Crystal record: BeHg2SeTe2 (Imm2)

BeHg2SeTe2 was built from BeZn2SeTe2 (Imm2; itself made from ZnTe by substitution) by replacing Zn by Hg.

How was it computed?
VASP relaxed the cell in HSE06, with PBE PAW potentials (Be, Se, Te_GW, Hg), a 450 eV cutoff, Gaussian smearing of 0.02 eV, 25% exact exchange screened at 0.2 1/Å, and energies, forces and stresses corrected to twice the k-points along each axis by r2SCAN's change. A copy was also relaxed with r2SCAN (VASP).

Computing times, on virtual CPUs of a shared AMD EPYC server
Method | k-points | One run
HSE06 (VASP) | 4×4×4 | 5.9 min on 16 CPUs
r2SCAN (VASP) | 6×6×6 | 4.1 min on 2 CPUs
mBJ (VASP) | 6×6×6 | 2.6 min on 1 CPU
mTASK (VASP) | 6×6×6 | 6.2 min on 1 CPU
revPBE0 (VASP) | 4×4×4 | 3.2 min on 16 CPUs
One run is the wall time to compute the 6-atom cell from scratch, at fixed geometry with those k-points, plus any analysis of its bands, orbitals and charges, which differs between methods. Semilocal runs correct the energies, forces and stresses of HSE06 (VASP) for a coarse k-mesh, and a single run's time leaves them out.

Spin-orbit coupling is left out of the properties listed below, though the crystal holds Hg and Te. The HSE06 k-mesh is coarse, which can put its gap about 0.05 eV off.

Where are the atoms?
data_BeHg2SeTe2
_symmetry_space_group_name_H-M 'Imm2'
_symmetry_Int_Tables_number 44
_cell_length_a 4.245
_cell_length_b 12.984
_cell_length_c 6.166
_cell_angle_alpha 90
_cell_angle_beta 90
_cell_angle_gamma 90
loop_
_atom_site_label
_atom_site_fract_x
_atom_site_fract_y
_atom_site_fract_z
Be1 0 0.5 0.4821
Hg1 0 0.1547 0.5154
Se1 0 0 0.8025
Te1 0 0.3498 0.7173

What does the calculation predict?
Property | Method and value
Band gap (eV) | HSE06 gives 0.79, r2SCAN gives 0.35
Formation energy (eV/atom) | HSE06 gives −0.337, r2SCAN gives −0.285
Volume per atom (Å³) | HSE06 gives 28.32, r2SCAN gives 28.51
Harmonic-mean electron mass (m_e) | HSE06 gives 0.078, r2SCAN gives 0.053

In HSE06 the gap is direct; the valence edge is mainly Te p; the conduction edge is mainly Hg s and Te s. revPBE0 typically makes a semiconductor's gap 0.6 eV too wide. The hybrid revPBE0 in the program VASP disagrees on the band gap, giving 1.45 eV. Local-orbital LDA in the program GPAW disagrees on the band gap, giving 0.00 eV.

What is known of its stability?
At 0 K, the machine-learned potential SevenNet-0+D3(BJ) finds a vibration that is very soft or unstable.